Relaxed structures: NbRu2Al

In NbRu2Al, every Nb atom was replaced by Mo or Ta. Each began in the structure of NbRu2Al, and the atoms and the lattice relaxed within its symmetry.

MoRu2Al (Fm-3m), held on the lattice of NbRu2Al, relaxed in PBEsol (Quantum ESPRESSO):
{"group": "Fm-3m", "cell": {"a": 6.122}, "sites": [["Al", "4a", 0, 0, 0], ["Mo", "4b", 0, 0, 0.5], ["Ru", "8c", 0.25, 0.25, 0.25]]}
